Crystal record: Sn3S2SeTe3 (R3)

Sn3S2SeTe3 was modelled from Hf3S2SeTe3 (R3; itself made from HfSTe by substitution) by replacing Hf by Sn.

How was it computed?
Our DFT code relaxed the cell in rVV10, with our DFT code's soft PAW datasets, plane waves to 420 eV, Gaussian smearing of 0.1 eV. That geometry also served for the hybrid HSE06 (our DFT code). A copy was also relaxed with r2SCAN+rVV10 (our DFT code).

Computing times, on virtual CPUs of a shared AMD EPYC server
Method | k-points | One run
rVV10 (our DFT code) | 6×6×6 | 1.8 min on 1 CPU
r2SCAN+rVV10 (our DFT code) | 6×6×6 | 93 s on 1 CPU
mBEEF (VASP) | 6×6×6 | not given
HISS (our DFT code) | 6×6×6 | 2.7 min on 8 CPUs
HSE06 (our DFT code) | 6×6×6 | 1.7 min on 8 CPUs
One run is the wall time to compute the 9-atom cell from scratch, at fixed geometry with those k-points, plus any analysis of its bands, orbitals and charges, which differs between methods.

The formation energy's elemental references include the S8 molecule. HSE06 tends to make a metal's bands too wide and its moments too large, so a GGA is often nearer to measurement. The density of states is a broadened average over interpolated bands, and can be 20% or more from the value at the Fermi level itself. The geometry comes from the rVV10 functional, which tends to make lattice constants too large, by up to about 3%.

Where are the atoms?
The crystal is trigonal (R3). Its primitive cell in fractional coordinates:
a, b, c = 7.418, 7.418, 7.418 Å; α, β, γ = 55.61°, 55.61°, 55.61°
S 0.7512 0.7512 0.7512
S 0.0846 0.0846 0.0846
Se 0.4267 0.4267 0.4267
Te 0.5712 0.9094 0.2361
Te 0.2361 0.5712 0.9094
Te 0.9094 0.2361 0.5712
Sn 0.3411 0.0004 0.6795
Sn 0.0004 0.6795 0.3411
Sn 0.6795 0.3411 0.0004

What does the calculation predict?
Property | rVV10 | HSE06 | r2SCAN+rVV10
Formation energy (eV/atom) | −0.194 | n/a | −0.273
Volume per atom (Å³) | 28.80 | n/a | 28.26
Bulk modulus (GPa) | 29 | n/a | 29
Density of states at E_F (states/eV per atom) | 0.46 | 0.21 | 0.20
Shear modulus (GPa) | 8 | n/a | 13
Highest phonon at Γ (cm⁻¹) | 240 | n/a | 273

It has no band gap in rVV10. It has none in HISS or HSE06 either.

What is known of its stability?
At 0 K, rVV10 finds no imaginary vibration at the zone centre.